Relaxed structures: LiYCu2P2

The outermost plane of Cu on both faces of a (10-10) film of LiYCu2P2 was replaced by Ag or Au. The film has 24 atoms in its cell. They relaxed, at the in-plane lattice that an earlier step gave it.

A (10-10) film of LiYCu2P2, about 14 Å thick, relaxed in PBEsol:
24
Lattice="3.9356 0 0 0 6.4742 0 0 0 25.4967" pbc="T T F"
P 0 4.998 6.513
Cu 0 0.718 6.719
Y 1.968 3.368 7.643
Li 1.968 6.254 7.556
P 0 1.658 8.704
Cu 0 5.41 8.817
Cu 1.968 1.082 9.809
P 1.968 5.006 9.955
Li 0 0.015 11.043
Y 0 3.27 11.05
P 1.968 1.529 12.117
Cu 1.968 5.396 12.233
Cu 0 1.078 13.264
P 0 4.945 13.379
Y 1.968 3.204 14.446
Li 1.968 6.459 14.453
P 0 1.468 15.542
Cu 0 5.392 15.688
Cu 1.968 1.064 16.68
P 1.968 4.816 16.793
Li 0 0.22 17.94
Y 0 3.106 17.853
Cu 1.968 5.756 18.778
P 1.968 1.476 18.984

A (10-10) film of LiYCu2P2, about 14 Å thick, relaxed in r2SCAN:
24
Lattice="3.9356 0 0 0 6.4742 0 0 0 25.4967" pbc="T T F"
P 0 5.028 6.445
Cu 0 0.749 6.643
Li 1.968 6.279 7.473
Y 1.968 3.403 7.57
P 0 1.672 8.644
Cu 0 5.461 8.774
Cu 1.968 1.081 9.762
P 1.968 5.019 9.926
Li 0 0.026 11.022
Y 0 3.28 11.023
P 1.968 1.535 12.103
Cu 1.968 5.416 12.232
Cu 0 1.058 13.264
P 0 4.939 13.393
Y 1.968 3.194 14.474
Li 1.968 6.448 14.475
P 0 1.456 15.571
Cu 0 5.393 15.735
Cu 1.968 1.013 16.723
P 1.968 4.802 16.852
Y 0 3.071 17.927
Li 0 0.195 18.024
Cu 1.968 5.726 18.854
P 1.968 1.446 19.052

A (10-10) film of LiYCu2P2, about 14 Å thick, with Ag for the outermost Cu, relaxed in PBEsol:
24
Lattice="3.9356 0 0 0 6.4742 0 0 0 25.4699" pbc="T T F"
Ag 0 1.007 6.188
P 0 5.002 6.533
Li 1.968 6.368 7.415
Y 1.968 3.423 7.656
P 0 1.611 8.668
Cu 0 5.539 8.809
Cu 1.968 1.058 9.764
P 1.968 5.008 9.953
Li 0 0.023 11.047
Y 0 3.275 11.024
P 1.968 1.531 12.093
Cu 1.968 5.394 12.228
Cu 0 1.08 13.242
P 0 4.944 13.377
Y 1.968 3.2 14.446
Li 1.968 6.452 14.423
P 0 1.466 15.517
Cu 0 5.416 15.705
Cu 1.968 0.935 16.66
P 1.968 4.863 16.802
Y 0 3.052 17.814
Li 0 0.106 18.055
P 1.968 1.472 18.937
Ag 1.968 5.467 19.282

A (10-10) film of LiYCu2P2, about 14 Å thick, with Ag for the outermost Cu, relaxed in r2SCAN:
24
Lattice="3.9356 0 0 0 6.4742 0 0 0 25.4699" pbc="T T F"
Ag 0 1.059 6.014
P 0 5.039 6.463
Li 1.968 6.414 7.31
Y 1.968 3.464 7.593
P 0 1.634 8.601
Cu 0 5.594 8.758
Cu 1.968 1.06 9.707
P 1.968 5.025 9.926
Li 0 0.034 11.023
Y 0 3.282 10.997
P 1.968 1.536 12.079
Cu 1.968 5.412 12.228
Cu 0 1.062 13.242
P 0 4.938 13.391
Li 1.968 6.44 14.447
Y 1.968 3.192 14.473
P 0 1.449 15.544
Cu 0 5.414 15.763
Cu 1.968 0.88 16.712
P 1.968 4.84 16.869
Y 0 3.01 17.877
Li 0 0.06 18.16
P 1.968 1.435 19.007
Ag 1.968 5.415 19.455

A (10-10) film of LiYCu2P2, about 14 Å thick, with Au for the outermost Cu, relaxed in PBEsol:
24
Lattice="3.9356 0 0 0 6.4742 0 0 0 25.4699" pbc="T T F"
P 0 4.882 6.334
Au 0 0.719 6.707
Y 1.968 3.123 7.126
Li 1.968 6.013 7.687
P 0 1.979 8.728
Cu 0 4.569 8.669
Cu 1.968 1.298 9.717
P 1.968 5.083 9.907
Li 0 0.038 10.7
Y 0 3.314 11.17
P 1.968 1.513 12.06
Cu 1.968 5.544 12.258
Cu 0 0.93 13.212
P 0 4.961 13.41
Y 1.968 3.16 14.3
Li 1.968 6.436 14.77
P 0 1.392 15.563
Cu 0 5.176 15.753
P 1.968 4.495 16.742
Cu 1.968 1.905 16.801
Li 0 0.461 17.783
Y 0 3.351 18.344
Au 1.968 5.755 18.763
P 1.968 1.592 19.136

A (10-10) film of LiYCu2P2, about 14 Å thick, with Au for the outermost Cu, relaxed in r2SCAN:
24
Lattice="3.9356 0 0 0 6.4742 0 0 0 25.4699" pbc="T T F"
P 0 4.86 6.244
Au 0 0.689 6.635
Y 1.968 3.083 6.982
Li 1.968 5.973 7.637
Cu 0 4.492 8.6
P 0 1.97 8.666
Cu 1.968 1.277 9.668
P 1.968 5.089 9.873
Li 0 0.039 10.639
Y 0 3.325 11.15
P 1.968 1.526 12.045
Cu 1.968 5.572 12.264
Cu 0 0.902 13.206
P 0 4.948 13.425
Y 1.968 3.149 14.32
Li 1.968 6.435 14.831
P 0 1.385 15.597
Cu 0 5.197 15.801
P 1.968 4.504 16.804
Cu 1.968 1.983 16.87
Li 0 0.501 17.833
Y 0 3.391 18.488
Au 1.968 5.785 18.834
P 1.968 1.615 19.226
